Relaxed structures: RbCl

Films of RbCl with (001) faces were cut to different thicknesses. Each has the bulk's composition, and bare surfaces. The in-plane lattice was held at the bulk's, and all atoms relaxed.

The (001) surface of RbCl (Fm-3m), 6.7 Å film, relaxed in r2SCAN:
4
Lattice="4.6777 0 0 0 4.6777 0 0 0 16.3498" pbc="T T F"
Cl 0 0 6.548
Rb 2.339 2.339 6.549
Rb 0 0 9.801
Cl 2.339 2.339 9.802

The (001) surface of RbCl (Fm-3m), 6.7 Å film, relaxed in PBE:
4
Lattice="4.737 0 0 0 4.737 0 0 0 16.3498" pbc="T T F"
Cl 0 0 6.52
Rb 2.368 2.368 6.543
Rb 0 0 9.806
Cl 2.368 2.368 9.83

The (001) surface of RbCl (Fm-3m), 10.0 Å film, relaxed in r2SCAN:
6
Lattice="4.6777 0 0 0 4.6777 0 0 0 19.6995" pbc="T T F"
Cl 0 0 6.561
Rb 2.339 2.339 6.571
Rb 0 0 9.85
Cl 2.339 2.339 9.85
Cl 0 0 13.139
Rb 2.339 2.339 13.128

The (001) surface of RbCl (Fm-3m), 10.0 Å film, relaxed in PBE:
6
Lattice="4.737 0 0 0 4.737 0 0 0 19.6995" pbc="T T F"
Cl 0 0 6.517
Rb 2.368 2.368 6.54
Rb 0 0 9.85
Cl 2.368 2.368 9.85
Cl 0 0 13.183
Rb 2.368 2.368 13.16

The (001) surface of RbCl (Fm-3m), 13.4 Å film, relaxed in r2SCAN:
8
Lattice="4.6777 0 0 0 4.6777 0 0 0 23.0493" pbc="T T F"
Cl 0 0 6.584
Rb 2.339 2.339 6.59
Rb 0 0 9.871
Cl 2.339 2.339 9.865
Cl 0 0 13.185
Rb 2.339 2.339 13.178
Rb 0 0 16.459
Cl 2.339 2.339 16.465

The (001) surface of RbCl (Fm-3m), 13.4 Å film, relaxed in PBE:
8
Lattice="4.737 0 0 0 4.737 0 0 0 23.0493" pbc="T T F"
Cl 0 0 6.518
Rb 2.368 2.368 6.54
Rb 0 0 9.846
Cl 2.368 2.368 9.847
Cl 0 0 13.202
Rb 2.368 2.368 13.204
Rb 0 0 16.509
Cl 2.368 2.368 16.532

The (001) surface of RbCl (Fm-3m), 16.7 Å film, relaxed in r2SCAN:
10
Lattice="4.6777 0 0 0 4.6777 0 0 0 26.3991" pbc="T T F"
Cl 0 0 6.605
Rb 2.339 2.339 6.613
Rb 0 0 9.891
Cl 2.339 2.339 9.888
Cl 0 0 13.2
Rb 2.339 2.339 13.2
Rb 0 0 16.508
Cl 2.339 2.339 16.511
Cl 0 0 19.794
Rb 2.339 2.339 19.786

The (001) surface of RbCl (Fm-3m), 16.7 Å film, relaxed in PBE:
10
Lattice="4.737 0 0 0 4.737 0 0 0 26.3991" pbc="T T F"
Cl 0 0 6.517
Rb 2.368 2.368 6.539
Rb 0 0 9.845
Cl 2.368 2.368 9.847
Cl 0 0 13.2
Rb 2.368 2.368 13.2
Rb 0 0 16.554
Cl 2.368 2.368 16.552
Cl 0 0 19.882
Rb 2.368 2.368 19.86
